Au5Sn4Bi (P3m1)

Au5Sn4Bi was built from Au5In4Bi (P3m1; itself made from Au3In2 by substitution) by replacing In by Sn.

Method
The geometry is from r2SCAN (our DFT code, 500 eV cutoff) under symmetry constraints. Values from PBEsol (VASP), the machine-learned potential PET-OMAD-S and BEEF-vdW (VASP) follow a separate relaxation.

Computing times, on virtual CPUs of a shared AMD EPYC server
Method | k-points | One run
r2SCAN (our DFT code) | 8×8×2 | 64 s on 1 CPU
r2SCAN (VASP) | 8×8×2 | not given
PBEsol (VASP) | 8×8×2 | not given
BEEF-vdW (VASP) | 8×8×2 | not given
r2SCAN+SOC (our DFT code) | 8×8×2 | 79 s on 2 CPUs
HSE06 (our DFT code) | 8×8×2 | 58 s on 8 CPUs
PET-OMAD-S | n/a | under 1 s on 1 CPU
One run is the wall time to compute the 10-atom cell from scratch, at fixed geometry with those k-points, plus any analysis of its bands, orbitals and charges, which differs between methods.

A machine-learned potential finds that this structure, once disturbed, distorts and gains at least 37 meV per atom. BEEF-vdW is a GGA with nonlocal correlation for dispersion forces, fitted with surface chemistry in mind. The density of states is a broadened average over interpolated bands, and can be 20% or more from the value at the Fermi level itself.

Structure
The crystal is trigonal (P3m1). Its primitive cell in fractional coordinates:
a, b, c = 4.651, 4.651, 13.099 Å; α, β, γ = 90°, 90°, 120°
Sn 0.6667 0.3333 0.1475
Sn 0.3333 0.6667 0.3276
Sn 0.6667 0.3333 0.7023
Sn 0.3333 0.6667 0.8744
Au 0.6667 0.3333 0.372
Au 0.3333 0.6667 0.1067
Au 0 0 0.0137
Au 0.6667 0.3333 0.9177
Au 0 0 0.4478
Bi 0.3333 0.6667 0.5904

Properties
Method | Formation energy (eV/atom) | Volume per atom (Å³) | Density of states at E_F (states/eV per atom)
r2SCAN | 0.016 | 24.54 | 0.33
PBEsol | −0.052 | 23.60 | 0.37
PET-OMAD-S | −0.052 | 23.47 | n/a
BEEF-vdW | −0.020 | 26.17 | 0.38

It has no band gap in r2SCAN. It has none in HSE06 either.

Stability
At 0 K, PET-OMAD-S finds almost no stiffness against one strain.